CaMgAgEu (F-43m)

This crystal was modelled from CaMg2La (Fm-3m) by replacing 50% of the Mg by Ag in an ordered pattern, then replacing La by Eu.

Structure relaxed by PBEsol in our DFT code. Also run on that structure: LDA+U+SOC (VASP; U = 6 eV on Eu f). Relaxed separately: the hybrid HSE06 (our DFT code).

Computing times, on virtual CPUs of a shared AMD EPYC server
Method | k-points | One run
PBEsol (our DFT code) | 10×10×10 | 1.7 min on 1 CPU
LDA+U+SOC (VASP) | 10×10×10 | not given
r2SCAN (our DFT code) | 10×10×10 | 52 s on 1 CPU
HSE06 (our DFT code) | 8×8×8 | 49 s on 12 CPUs
One run is the wall time to compute the 4-atom cell from scratch, at fixed geometry with those k-points, plus any analysis of its bands, orbitals and charges, which differs between methods.

PBEsol: Without U the 4f levels lie too near the Fermi level. HSE06: An open 4f shell can settle in one of several states, which need not be the lowest. LDA+U+SOC: An open 4f shell can settle in one of several states; the spins' axis needn't be the easy one; the orbital moments and any gap depend on which of an open shell's states the run finds, which needn't be the lowest. HSE06 tends to make a metal's bands too wide and its moments too large, so a GGA is often nearer to measurement. Bulk CaMgAgEu was computed with parallel spins. At its relaxed geometry under PBEsol, the lower of two antiparallel starts ends about 20 meV per magnetic atom lower, so the moment, gap and stability given are not the ground state's.

The crystal is cubic (F-43m). Its primitive cell in fractional coordinates:
a, b, c = 5.357, 5.357, 5.357 Å; α, β, γ = 120°, 120°, 90°
Mg 0.25 0.75 0.5
Ag 0.75 0.25 0.5
Ca 0 0 0
Eu 0.5 0.5 0

Property | Method and value
Formation energy (eV/atom) | PBEsol gives −0.149, HSE06 gives −0.120
Spin moment per atom (μB) | PBEsol gives 1.80, HSE06 gives 1.97, LDA+U+SOC gives 1.81
Volume per atom (Å³) | PBEsol gives 27.17, HSE06 gives 30.57
Bulk modulus (GPa) | PBEsol gives 32, HSE06 gives 24

It has no band gap in PBEsol, and the states at the Fermi level are mainly Eu f and Eu d. It has none in HSE06 either.

At 0 K, PBEsol finds no imaginary vibration at the zone centre.